Relaxed structures from a DFT study of interstitial Ni in CaF2 (Fm-3m)

They can include metastable forms and reference structures, such as a clean host or a free molecule. Learned potentials proposed many of the starting structures, and made any amorphous part.

A periodic cell (Ca20F40Ni), relaxed in r2SCAN:
61
Lattice="-2.7192 5.4383 8.1575 8.1575 5.4383 2.7192 -8.1575 5.4383 -2.7192" pbc="T T T"
F -4.097 4.053 -1.293
F -6.812 6.849 -1.321
F -4.13 6.758 -1.344
Ca -5.458 5.424 0.036
Ca -0.046 5.472 -0.014
Ca -2.781 8.08 -0.033
Ca -0.003 0.091 0.081
Ca -2.735 2.7 0.058
F -4.23 9.358 1.232
F 1.308 4.114 1.344
F -1.341 9.382 1.283
F -4.107 4.047 1.411
F -1.384 4.062 1.389
F -4.072 6.741 1.393
F -1.397 6.749 1.366
F -6.741 6.77 1.354
F 1.323 6.813 1.405
F 4.049 6.793 1.362
F 1.332 9.543 1.425
Ca -2.823 10.562 2.445
Ca -0.003 2.783 2.736
Ca 2.652 5.435 2.695
Ca -5.506 8.1 2.74
Ca -0.015 8.144 2.74
Ca -2.751 5.412 2.773
F -4.508 11.921 3.804
F 4.061 6.714 3.982
F -4.11 9.389 4.026
F -1.365 9.572 4.02
F 1.31 4.098 4.107
F -4.114 6.741 4.113
F 1.349 6.809 4.103
F -1.389 6.86 4.096
F -6.816 9.507 4.103
F 1.327 9.513 4.112
Ni -2.758 12.235 4.107
F -1.388 4.215 4.183
F 6.786 6.732 4.175
F -9.43 9.69 4.254
F -1.007 12.545 4.394
Ca -2.757 8.193 5.437
Ca 2.668 8.181 5.442
Ca 0.009 5.513 5.474
Ca -5.504 10.819 5.476
Ca -0.012 10.864 5.487
Ca -2.68 13.922 5.762
F -4.109 6.854 6.843
F -1.433 6.868 6.816
F -4.118 9.547 6.82
F 1.33 9.529 6.817
F -1.395 9.558 6.797
F 1.309 12.235 6.826
F -4.134 12.313 6.752
F 1.239 6.836 6.862
F 4.02 9.468 6.909
F -1.406 12.334 6.94
Ca -0.046 8.182 8.173
Ca 2.671 10.899 8.187
Ca -0.001 13.609 8.23
F 1.32 9.504 9.501
F 3.995 9.66 9.644

A periodic cell (Ca20F40Ni, charge -1, atomic moments summing to 0.7 μB), relaxed in r2SCAN:
61
Lattice="-2.7192 5.4383 8.1575 8.1575 5.4383 2.7192 -8.1575 5.4383 -2.7192" pbc="T T T"
F -6.863 6.691 -1.4
F -4.197 6.737 -1.364
Ca -2.747 2.643 -0.056
Ca 0.079 5.199 0.045
Ca -5.456 5.383 -0.016
Ca -2.906 8.203 0.077
F -4.102 4.026 1.316
F -1.382 3.964 1.328
F -6.839 6.726 1.335
F 1.392 3.908 1.393
F 4.002 4.048 1.351
F 1.37 6.602 1.4
F -4.178 6.771 1.377
F -4.199 9.519 1.431
F -1.52 9.526 1.409
F 1.4 9.509 1.406
F -1.479 6.698 1.46
Ca -0.047 8.093 2.564
Ca -0.019 2.607 2.667
Ca -2.774 5.383 2.682
Ca 2.697 5.38 2.733
Ca -5.52 8.107 2.739
Ca -2.775 10.858 2.742
F -1.338 4.077 3.944
F -9.478 9.526 3.906
F 6.755 6.718 4.036
F 1.334 6.762 4.036
F 4.048 6.762 4.027
F 1.335 9.441 4.041
F -1.393 9.454 4.05
F -4.126 12.211 3.968
F -1.371 12.192 4.025
F 1.313 4.007 4.058
F -4.112 6.747 4.055
F -1.381 6.761 4.069
F -6.856 9.451 4.058
F -4.118 9.45 4.076
Ca -2.671 13.647 5.272
Ca 0 5.422 5.371
Ca -2.739 8.076 5.418
Ca 2.678 8.107 5.393
Ca -5.487 10.791 5.415
Ca -0.012 10.762 5.38
F 4.039 9.49 6.718
F -1.255 12.062 6.708
F -4.109 6.73 6.767
F -1.393 6.707 6.781
F 1.337 6.73 6.758
F -6.832 9.441 6.759
F -4.091 9.366 6.769
F -1.344 9.376 6.779
F 1.335 9.442 6.775
F 1.331 12.178 6.761
Ni -3.856 12.426 7.048
Ca -0.018 8.038 8.13
Ca 2.647 10.849 8.114
Ca -0.179 13.523 8.112
F -2.737 13.552 8.116
Ca -2.766 16.122 8.113
F 3.961 9.585 9.409
F 1.3 12.188 9.472

A periodic cell (Ca20F40Ni, charge -1, atomic moments summing to 0.8 μB), relaxed in r2SCAN:
61
Lattice="-2.7192 5.4383 8.1575 8.1575 5.4383 2.7192 -8.1575 5.4383 -2.7192" pbc="T T T"
F -6.789 6.849 -1.397
Ca -2.731 2.715 -0.077
Ca -2.712 8.27 -0.105
Ca -5.237 5.736 0.094
F -3.894 4.066 1.238
F -1.513 6.642 1.219
F 1.389 9.616 1.222
F -1.315 4.041 1.275
F 1.365 4.13 1.322
F 1.234 6.836 1.306
F -6.833 7.022 1.266
F -1.373 9.469 1.311
F -4.104 9.617 1.309
F -3.963 7.06 1.365
Ca -0.035 2.76 2.652
Ca -2.925 5.416 2.724
Ca 2.666 5.516 2.705
Ca -0.392 7.87 2.687
Ca -5.478 8.173 2.712
Ca -2.737 10.891 2.688
Ni 1.419 9.339 3.116
F -1.387 4.051 4.018
F 1.337 4.139 4.049
F 6.767 6.778 4.033
F -1.499 9.436 4.036
F -9.55 9.517 4.043
F -4.137 9.561 4.039
F -1.348 12.198 4.037
F -4.077 12.253 4.031
F -1.544 6.656 4.132
F 1.211 6.745 4.055
F 4.037 6.846 4.058
F -4.111 6.9 4.121
F -6.836 9.545 4.059
F 2.645 10.779 5.267
Ca 0.171 10.886 5.317
Ca -0.032 5.418 5.433
Ca -2.767 8.183 5.449
Ca 2.725 8.282 5.401
Ca -5.462 10.925 5.375
Ca -2.678 13.56 5.414
F 1.344 6.814 6.748
F -4.112 9.544 6.733
F -1.379 9.528 6.739
F -6.798 9.613 6.747
F -4.072 12.267 6.739
F -6.748 12.356 6.725
F -4.113 6.799 6.764
F -1.388 6.81 6.784
F 1.264 9.46 6.841
F -1.34 12.222 6.753
F 1.283 12.332 6.826
F 4.116 9.448 6.876
Ca 2.675 10.896 8.022
Ca -2.745 5.469 8.128
Ca -0.044 8.18 8.125
Ca -2.729 10.865 8.074
Ca -0.034 13.628 8.153
F 1.337 9.603 9.483
F 4.082 9.567 9.47
F 1.312 12.274 9.478

A periodic cell (Ca20F40Ni, charge -2), relaxed in r2SCAN:
61
Lattice="-2.7192 5.4383 8.1575 8.1575 5.4383 2.7192 -8.1575 5.4383 -2.7192" pbc="T T T"
Ca -2.687 2.757 -0.058
Ca -2.703 8.115 -0.064
Ca -5.532 5.431 -0.041
Ca -0.003 10.814 0.044
Ni 1.552 1.589 1.01
F 1.531 4.261 1.224
F -3.989 4.073 1.321
F -1.266 4.069 1.328
F -4.024 6.783 1.308
F -1.308 6.765 1.265
F 1.396 6.822 1.323
F -1.411 9.395 1.253
F 1.438 9.359 1.267
F -4.032 9.524 1.318
F -6.693 6.836 1.534
Ca -2.635 5.433 2.64
Ca 0.013 2.562 2.717
Ca 2.761 5.445 2.686
Ca -5.352 8.196 2.679
Ca 0.04 8.228 2.668
Ca -2.568 10.837 2.691
F -0.005 10.867 2.764
F -1.289 6.773 3.944
F -1.329 4.083 4.046
F 1.394 4.063 4.013
F -3.981 6.796 4.014
F 1.402 6.768 4.022
F 4.092 6.783 4.045
F 6.63 6.82 3.993
F -9.47 9.481 4.031
F -6.744 9.567 4.01
F -4.036 12.227 4.04
F -1.432 9.372 4.095
F 1.486 9.368 4.087
F -4.043 9.518 4.051
F -1.453 12.296 4.144
Ca 0.021 10.844 5.206
Ca 0.044 5.435 5.364
Ca -2.695 8.113 5.44
Ca 2.838 8.133 5.383
Ca -5.388 10.884 5.379
Ca -2.687 13.625 5.439
F -1.359 6.721 6.562
F 1.53 9.685 6.633
F 1.44 6.856 6.687
F -6.741 9.541 6.744
F -1.271 9.536 6.672
F -3.958 12.224 6.746
F -6.583 12.277 6.679
F -4.072 6.797 6.757
F -4.024 9.524 6.754
F 4.162 9.52 6.752
F -1.238 12.209 6.753
F 1.493 12.328 6.835
Ca 0.252 8.376 7.97
Ca -2.625 10.866 8.105
Ca 2.809 10.933 8.097
Ca 0.07 13.591 8.098
F 4.105 9.506 9.448
F 1.5 9.599 9.464
F 1.399 12.258 9.501

A periodic cell (Ca20F40Ni, charge -2), relaxed in r2SCAN:
61
Lattice="-2.7192 5.4383 8.1575 8.1575 5.4383 2.7192 -8.1575 5.4383 -2.7192" pbc="T T T"
Ca -5.72 5.638 -0.229
Ca -2.767 8.191 -0.015
Ca -2.738 2.731 0.156
Ni -4.229 4.53 1.116
F 1.195 1.569 1.196
F -1.166 4.153 1.281
F 1.408 4.199 1.262
F -6.911 6.917 1.306
F 1.304 6.879 1.317
F -4.189 6.991 1.261
F -4.12 9.572 1.331
F 1.202 9.573 1.253
F -1.408 6.83 1.361
F -1.441 9.53 1.351
Ca -0.201 2.748 2.722
Ca 2.662 5.501 2.663
Ca -5.477 8.205 2.652
Ca -0.067 8.204 2.693
Ca -2.769 10.975 2.72
Ca -2.662 5.362 2.796
F 1.335 4.149 3.987
F 4.008 6.666 4.023
F 6.824 6.682 4.005
F -4.099 6.856 4.034
F -9.544 9.568 4.035
F -6.837 9.551 3.97
F 1.133 9.63 3.966
F -1.368 6.866 4.091
F 1.34 6.887 4.052
F -4.161 9.546 4.055
F -1.481 9.536 4.053
F -1.256 4.181 4.205
F -1.337 12.15 4.161
F -4.174 12.179 4.156
Ca -2.744 13.61 5.312
Ca 0.044 5.546 5.427
Ca -2.792 8.212 5.398
Ca 2.875 8.216 5.397
Ca 0.003 10.89 5.429
F 5.464 8.21 5.459
Ca -5.515 10.908 5.452
F -7.017 9.684 6.557
F -4.111 6.831 6.743
F -1.389 6.856 6.738
F -1.42 9.577 6.734
F -6.885 12.38 6.713
F 1.333 6.864 6.782
F -4.158 9.537 6.769
F 1.34 9.564 6.758
F -4.123 12.286 6.782
F -1.394 12.292 6.769
F 1.317 12.291 6.766
F 4.018 9.617 6.989
Ca -2.777 5.456 8.047
Ca -0.036 8.263 8.08
Ca -2.758 10.959 8.099
Ca 2.662 10.966 8.141
Ca -0.062 13.65 8.111
F 4.04 9.535 9.532
F 1.349 9.611 9.485
F 1.326 12.341 9.481

A periodic cell (Ca20F40Ni, charge -1, atomic moments summing to 0.8 μB), relaxed in r2SCAN:
61
Lattice="-2.7192 5.4383 8.1575 8.1575 5.4383 2.7192 -8.1575 5.4383 -2.7192" pbc="T T T"
Ca -2.69 2.747 -0.072
Ca -5.542 5.412 -0.097
Ca -2.719 8.065 -0.011
Ca -0.24 10.589 0.148
F -1.281 4.042 1.306
F -4.009 4.079 1.299
F 1.494 4.124 1.33
F -1.278 6.723 1.31
F 1.427 6.742 1.325
F -4.028 6.756 1.322
F 1.392 9.273 1.267
F -4.06 9.525 1.33
F -6.642 6.9 1.388
F -1.51 9.295 1.431
F 0.175 11.014 2.535
Ca 0.041 2.586 2.617
Ca -2.644 5.417 2.66
Ca 2.758 5.456 2.711
Ca -5.352 8.199 2.688
Ca 0.042 8.15 2.728
Ca -2.64 10.87 2.73
F -1.29 4.065 4.019
F 1.398 4.084 4.039
F -3.994 6.836 4.029
F -1.325 6.776 4.025
F 4.065 6.795 4.046
F 6.594 6.782 3.972
F -9.528 9.559 4.032
F -6.748 9.557 4.034
F 1.387 6.785 4.056
F 1.466 9.424 4.08
F -4.034 9.545 4.072
F -1.347 9.473 4.112
F -4.018 12.246 4.057
F -1.385 12.297 4.098
Ca 0.084 10.928 5.243
Ca 0.049 5.421 5.386
Ca -2.661 8.161 5.432
Ca 2.834 8.161 5.386
Ca -5.407 10.908 5.407
Ca -2.669 13.614 5.423
F -1.177 6.913 6.629
F 1.479 6.882 6.742
F -6.765 9.561 6.744
F -1.212 9.603 6.729
F 1.564 9.69 6.654
F -6.685 12.309 6.73
F -1.28 12.257 6.746
F -3.974 6.745 6.762
F -4.018 9.507 6.752
F 4.179 9.538 6.77
F -3.997 12.193 6.772
F 1.439 12.29 6.756
Ca 0.337 8.468 8.048
Ca -2.617 10.846 8.124
Ca 2.841 10.962 8.103
Ca 0.056 13.592 8.081
Ni -1.272 6.808 8.547
F 4.046 9.413 9.47
F 1.51 9.654 9.524
F 1.429 12.286 9.457

A periodic cell (Ca39F78Ni, charge +2, atomic moments summing to 2 μB), relaxed in r2SCAN:
118
Lattice="-8.1575 5.4383 8.1575 -8.1575 -8.1575 5.4383 8.1575 5.4383 8.1575" pbc="T T T"
F -1.351 -1.376 1.358
Ca -2.683 -0.041 2.687
F -4.019 1.294 4.029
F -1.29 1.331 4.049
F -4.072 -4.112 4.078
F -4.049 -1.435 4.052
F -1.35 -1.369 4.09
F 1.385 1.373 4.084
Ca -2.691 -2.748 5.438
Ca -5.373 -0.204 5.383
Ca 0.036 -0.024 5.432
Ni -5.436 2.719 5.437
Ca -2.51 2.662 5.381
Ca 2.723 2.722 5.439
Ca -8.188 -8.11 5.474
Ca -5.436 -5.393 5.468
F -4.195 1.477 6.57
F -6.668 1.619 6.674
F -4.323 3.949 6.664
F -6.785 -6.77 6.802
F -6.786 -4.02 6.8
F -4.071 -4.048 6.812
F -1.351 -1.362 6.799
F -6.791 -1.275 6.803
F -4.045 -1.338 6.808
F -1.372 1.33 6.802
F 1.357 1.351 6.797
F -1.434 4.075 6.799
F 1.321 4.067 6.79
F 4.058 4.071 6.796
F -6.858 4.153 6.851
Ca -8.124 -5.422 8.134
Ca 2.715 5.399 8.131
Ca -5.436 -2.709 8.186
Ca -8.185 -0.018 8.197
Ca -2.699 -0.014 8.179
Ca 0.006 2.708 8.164
Ca -5.491 2.785 8.365
F -9.534 -4.066 9.488
F -6.806 -4.068 9.522
F -4.07 -4.065 9.52
F -9.526 -1.367 9.519
F -6.808 -1.349 9.525
F -4.089 -1.333 9.516
F -1.365 -1.348 9.515
F 1.358 1.333 9.504
F -9.524 1.351 9.532
F -6.826 1.359 9.506
F -4.086 1.378 9.462
F -1.375 1.373 9.513
F -4.065 4.122 9.494
F -1.357 4.086 9.507
F 1.356 4.058 9.512
F 4.073 4.056 9.515
F -6.818 4.123 9.582
Ca 2.722 2.679 10.848
Ca -8.153 -2.71 10.883
Ca -2.751 -2.688 10.883
Ca -10.866 -0.008 10.886
Ca -5.445 -0.005 10.892
Ca -0.022 0.035 10.878
Ca -8.176 2.719 10.907
Ca -2.711 2.731 10.879
Ca -0.013 5.41 10.852
Ca -5.427 5.486 10.903
F -9.511 -1.366 12.245
F -4.09 -1.35 12.228
F -1.362 -1.345 12.226
F -9.511 1.341 12.246
F -4.077 1.367 12.221
F -1.359 1.385 12.228
F 1.358 1.397 12.238
F -6.779 4.077 12.245
F -4.07 4.09 12.221
F -1.357 4.094 12.233
F 1.36 4.108 12.208
F -4.035 6.815 12.246
F -1.283 6.81 12.24
F -12.227 -1.388 12.269
F -6.799 -1.364 12.251
F 1.337 -1.278 12.264
F -6.793 1.36 12.253
F 1.601 6.921 12.36
Ca -10.85 -2.679 13.628
Ca -8.157 -0.003 13.595
Ca -2.694 0.007 13.566
Ca -5.426 2.731 13.582
Ca -0.005 2.731 13.589
Ca -2.717 5.435 13.592
Ca -0.206 8.223 13.658
F -4.049 -1.398 14.892
F -1.347 1.372 14.943
F -4.064 4.073 14.949
F -9.51 -1.356 14.969
F -6.803 -1.394 14.973
F -12.224 -1.33 14.963
F -1.362 -1.337 14.96
F -6.785 1.35 15.014
F -9.497 1.355 14.96
F -4.044 1.367 14.964
F -6.784 4.059 14.955
F -1.346 4.089 14.958
F -4.065 6.791 14.953
F -1.334 6.79 14.989
F -1.428 9.552 14.989
Ca -5.378 -0.059 16.105
Ca -10.876 0.02 16.312
Ca -8.175 2.744 16.292
Ca -2.689 2.739 16.279
Ca -5.435 5.432 16.288
Ca -2.747 8.146 16.34
F -9.498 1.399 17.672
F -4.081 4.001 17.673
F -6.827 4.058 17.666
F -4.085 6.744 17.675
F -4.2 1.109 17.792
F -6.674 1.238 17.907
Ca -5.497 2.926 19.092

A periodic cell (Ca39F78Ni), relaxed in r2SCAN:
118
Lattice="-8.1575 5.4383 8.1575 -8.1575 -8.1575 5.4383 8.1575 5.4383 8.1575" pbc="T T T"
F -0.971 -1.066 1.654
Ca -2.655 0.316 3.035
F -4.084 -4.043 4.054
F -4.113 -1.262 4.052
F 1.371 1.347 4.057
F -1.357 -1.274 4.202
F -4.124 1.493 4.216
F -1.256 1.525 4.24
Ca -5.427 -5.427 5.429
Ca -2.727 -2.681 5.416
Ca 2.686 2.705 5.383
Ca -5.463 0.012 5.46
Ca 0.033 0.016 5.494
Ca -2.712 2.807 5.527
F 4.077 3.995 6.674
F -6.791 -6.779 6.789
F -6.779 -4.063 6.792
F -4.073 -4.061 6.766
F -6.797 -1.362 6.8
F -1.36 -1.351 6.845
F -4.078 -1.341 6.788
F -6.792 1.373 6.806
F -4.071 1.369 6.838
F 1.349 1.373 6.819
F -6.788 4.087 6.782
F -4.084 4.12 6.82
F -1.345 4.122 6.825
F 1.354 4.084 6.778
F -1.368 1.377 6.853
Ca -5.417 -2.711 8.147
Ca -8.133 -0.016 8.149
Ca -8.122 -5.385 8.16
Ca -2.716 -0.004 8.176
Ca -5.424 2.718 8.166
Ca 0 2.731 8.178
F 3.683 3.782 9.219
F -9.483 1.403 9.42
F -6.793 -4.054 9.512
F -4.08 -4.086 9.469
F -9.517 -4.023 9.529
F -6.782 -1.362 9.51
F -4.071 -1.375 9.534
F -1.368 -1.375 9.547
F -9.513 -1.323 9.506
F -6.786 1.343 9.531
F -4.076 1.346 9.532
F -1.355 1.348 9.538
F 1.353 1.342 9.526
F -6.7 4.06 9.495
F -4.05 4.078 9.515
F -1.391 4.081 9.517
F 1.258 4.099 9.539
Ni 5.434 4.078 9.518
Ca -10.871 0.034 10.844
Ca -2.714 -2.755 10.897
Ca -8.161 -2.693 10.873
Ca -5.427 -0.009 10.879
Ca -0.013 -0.011 10.884
Ca -8.115 2.704 10.907
Ca -2.721 2.691 10.867
Ca 2.676 2.691 10.895
Ca -5.438 5.427 10.856
Ca -0.016 5.442 10.867
F -12.227 -1.326 12.219
F -9.521 -1.328 12.221
F -6.811 -1.345 12.224
F -6.786 1.347 12.249
F 1.341 1.347 12.247
F -9.515 1.391 12.214
F -4.094 4.034 12.209
F -1.356 4.039 12.211
F -4.071 6.782 12.181
F -1.37 6.79 12.195
F 1.351 6.787 12.227
F -4.082 -1.39 12.257
F -1.356 -1.394 12.259
F -4.075 1.328 12.251
F -1.37 1.327 12.252
F -6.792 4.075 12.256
F 1.347 4.072 12.252
Ca -2.727 5.352 13.506
Ca -16.274 -2.689 13.578
Ca -10.876 -2.691 13.604
Ca -5.482 -2.702 13.565
Ca -8.171 0.011 13.592
Ca -2.726 -0.034 13.627
Ca -5.435 2.693 13.6
Ca -0.007 2.707 13.598
Ca 0.021 8.147 13.573
F -4.182 6.633 14.794
F -1.316 6.665 14.818
F -12.241 -1.348 14.932
F -9.521 -1.344 14.939
F -6.812 -1.342 14.94
F -9.527 1.377 14.936
F -4.078 4.023 14.943
F -1.361 4.055 14.942
F -1.356 -1.246 15.034
F -4.083 1.323 14.966
F -6.815 1.363 14.962
F -1.359 1.38 14.964
F -6.804 4.054 14.96
F -1.327 9.423 14.98
F -4.114 -1.403 15.052
Ca -2.784 7.843 15.998
Ca -10.882 0.006 16.294
Ca -5.465 0.017 16.323
Ca -8.181 2.713 16.324
Ca -2.719 2.719 16.315
Ca -5.474 5.385 16.312
F -4.081 6.683 17.595
F -9.521 1.343 17.683
F -6.803 1.363 17.672
F -4.078 1.383 17.687
F -6.819 4.063 17.679
F -4.08 4.056 17.665
Ca -5.434 2.732 19.03
F -6.782 4.093 20.383

A periodic cell (Ca39F78Ni, charge -2), relaxed in r2SCAN:
118
Lattice="-8.1575 5.4383 8.1575 -8.1575 -8.1575 5.4383 8.1575 5.4383 8.1575" pbc="T T T"
F -1.369 -1.348 1.344
Ca -2.714 0.004 2.71
F -4.072 -4.063 4.068
F -4.063 -1.351 4.065
F -1.358 -1.333 4.065
F -4.065 1.36 4.071
F -1.371 1.368 4.07
F 1.327 1.38 4.081
Ca -8.151 -8.149 5.438
Ca -5.431 -5.43 5.418
Ca -2.705 -2.731 5.438
Ca -5.442 -0.011 5.409
Ca 0.004 0.016 5.429
Ca -2.717 2.732 5.429
Ca 2.685 2.753 5.473
F -4.121 4.034 6.744
F -6.859 -6.798 6.795
F -6.775 -4.092 6.806
F -4.066 -4.07 6.815
F -6.785 -1.372 6.8
F -4.077 -1.358 6.784
F -1.358 -1.279 6.791
F -6.8 1.339 6.763
F -4.079 1.339 6.774
F -1.358 1.385 6.78
F 1.364 1.363 6.802
F -6.806 4.088 6.796
F -1.374 4.062 6.766
F 1.353 4.105 6.802
F 4.081 4.076 6.816
Ca -8.172 -0.01 8.132
Ca -2.703 0.008 8.144
Ca -5.469 2.683 8.115
Ca 0.008 2.72 8.145
Ca -8.147 -5.448 8.156
Ca -5.417 -2.732 8.155
Ca -2.784 5.367 8.248
F -9.512 -1.357 9.446
F -9.514 -4.077 9.499
F -6.813 -4.069 9.516
F -6.779 -1.357 9.485
F -4.051 -1.367 9.493
F -1.352 -1.378 9.516
F -6.808 1.35 9.469
F -4.064 1.34 9.486
F -1.354 1.294 9.512
F -9.507 1.37 9.512
F 1.372 1.357 9.51
F -4.203 3.944 9.455
F -1.337 3.874 9.471
F -6.814 4.087 9.495
F 1.374 4.077 9.525
F 4.087 4.078 9.515
F -4.113 -4.055 9.555
Ca -5.384 0.005 10.822
Ca -8.141 2.77 10.835
Ca -8.167 -2.699 10.879
Ca -2.712 -2.741 10.865
Ca -10.863 -0.001 10.887
Ca -0.005 0 10.865
Ca 2.715 2.734 10.87
Ca -2.73 2.817 10.891
Ca -5.328 5.417 10.894
F -2.768 5.412 10.949
Ca -0.145 5.408 10.9
F -9.515 -1.356 12.051
F -6.665 1.483 12.101
F -12.262 -1.369 12.206
F -4.052 -1.372 12.215
F -1.351 -1.379 12.226
F -6.729 -1.318 12.155
F -4.04 1.32 12.231
F -1.336 1.319 12.233
F 1.367 1.348 12.219
F -9.478 1.425 12.158
F -6.819 4.119 12.245
F 1.383 6.788 12.227
F -1.288 3.94 12.339
F -4.173 3.964 12.33
F 1.399 4.045 12.259
F -1.31 6.828 12.442
F -4.223 6.85 12.375
Ca -7.967 0.183 13.45
Ca -2.733 5.413 13.469
Ca -5.444 -2.703 13.6
Ca -2.699 -0.008 13.577
Ca -5.428 2.72 13.631
Ca 0.036 2.681 13.614
Ca 0.014 8.171 13.591
Ni -9.37 -1.155 14.681
F -4.004 -1.362 14.949
F -12.447 -1.341 14.907
F -6.603 -1.295 14.897
F -4.038 1.352 14.946
F -9.416 1.57 14.868
F -1.353 4.069 14.937
F -1.351 -1.361 14.95
F -1.342 1.345 14.956
F -6.721 1.418 14.975
F -6.796 4.105 14.959
F -4.074 4.081 14.979
F -4.077 6.797 14.983
F -1.36 6.798 15.009
F -1.357 9.516 14.953
Ca -5.431 -0.01 16.316
Ca -8.163 2.717 16.316
Ca -2.703 2.727 16.297
Ca -5.421 5.445 16.313
Ca -2.716 8.142 16.307
Ca -10.932 -0.165 16.373
F -9.53 1.364 17.669
F -6.782 1.374 17.68
F -4.067 1.372 17.656
F -6.785 4.086 17.674
F -4.071 4.081 17.665
F -4.08 6.804 17.683
Ca -5.426 2.725 19.029
F -6.807 4.076 20.379

A periodic cell (Ca39F78Ni, charge -1, atomic moments summing to 0.7 μB), relaxed in r2SCAN:
118
Lattice="-8.1575 5.4383 8.1575 -8.1575 -8.1575 5.4383 8.1575 5.4383 8.1575" pbc="T T T"
F -1.331 -1.341 1.296
Ca -2.627 0.109 2.566
F -1.288 1.435 3.936
F -1.233 -1.459 4.011
F -4.167 1.498 3.993
F -4.07 -4.18 4.09
F 1.354 1.355 4.073
Ni -3.816 -1.095 4.367
Ca -5.436 -5.445 5.428
F -2.71 0.018 5.442
Ca -0.144 -0.021 5.421
Ca -2.742 2.58 5.421
Ca 2.692 2.699 5.442
Ca -2.611 -2.887 5.542
Ca -5.61 0.109 5.546
F -6.784 -6.793 6.789
F -6.787 -4.06 6.779
F -4.068 -4.15 6.838
F -6.884 -1.339 6.842
F 1.349 1.347 6.786
F -6.81 4.101 6.791
F -4.085 4.064 6.791
F -1.375 4.064 6.79
F 1.354 4.074 6.801
F 4.064 4.077 6.758
F -1.3 -1.507 6.872
F -4.177 -1.435 6.931
F -6.933 1.438 6.875
F -4.23 1.429 6.87
F -1.295 1.424 6.869
Ca -2.746 -0.019 8.022
Ca -8.131 -5.402 8.13
Ca -2.729 5.401 8.145
Ca 2.723 5.433 8.15
Ca -5.46 -2.732 8.183
Ca -8.211 -0.003 8.19
Ca 0.004 2.724 8.17
Ca -5.465 2.753 8.191
F 4.084 4.096 9.417
F -9.529 -4.075 9.51
F -6.814 -4.086 9.527
F -4.095 -4.103 9.515
F -9.539 -1.366 9.53
F -6.828 -1.369 9.534
F -4.093 -1.365 9.546
F -1.368 -1.361 9.506
F -6.806 1.344 9.53
F -1.382 1.345 9.518
F 1.343 1.348 9.501
F -9.537 1.365 9.524
F -4.088 1.351 9.515
F -6.811 4.094 9.518
F -4.095 4.075 9.53
F -1.366 4.061 9.518
F 1.354 4.081 9.522
Ca -0.016 0.003 10.85
Ca -8.187 -2.747 10.882
Ca -2.74 -2.708 10.852
Ca -10.894 -0.009 10.878
Ca -5.435 -0.011 10.864
Ca -8.148 2.698 10.869
Ca -2.732 2.705 10.857
Ca 2.709 2.712 10.873
Ca -5.458 5.436 10.893
Ca -0.016 5.427 10.881
F -12.237 -1.399 12.241
F -9.523 -1.39 12.239
F -6.799 -1.383 12.232
F -4.08 -1.354 12.227
F -1.37 -1.352 12.197
F -6.788 1.338 12.238
F -4.092 1.367 12.224
F -1.362 1.369 12.222
F 1.342 1.356 12.231
F -6.775 4.074 12.237
F -4.086 4.072 12.234
F -1.41 4.076 12.238
F -4.1 6.78 12.249
F -1.388 6.784 12.249
F -9.483 1.275 12.252
F 1.253 4.096 12.25
F 1.276 6.839 12.251
Ca -8.134 -0.051 13.593
Ca -2.726 0.039 13.555
Ca -5.457 2.733 13.589
Ca -0.015 2.73 13.587
Ca -2.746 5.423 13.603
Ca -0.053 8.182 13.605
F -1.296 -1.276 14.834
F -4.068 -1.315 14.889
F -6.795 1.361 14.944
F -4.08 1.38 14.938
F -1.366 1.388 14.947
F -1.38 9.534 14.944
F -12.238 -1.39 14.955
F -9.527 -1.409 14.952
F -6.796 -1.372 14.959
F -9.446 1.226 15.029
F -6.806 4.079 14.952
F -4.099 4.079 14.96
F -1.393 4.086 14.962
F -4.1 6.795 14.953
F -1.412 6.797 14.959
Ca -10.891 -0.051 16.34
Ca -5.455 0.021 16.293
Ca -8.132 2.7 16.349
Ca -2.737 2.711 16.325
Ca -5.462 5.439 16.303
Ca -2.742 8.163 16.311
F -9.541 1.354 17.684
F -6.804 1.356 17.688
F -4.088 1.396 17.67
F -6.793 4.07 17.682
F -4.088 4.094 17.669
F -4.095 6.797 17.669
Ca -5.421 2.71 19.034
F -6.796 4.09 20.377
Ca -8.144 2.737 21.714
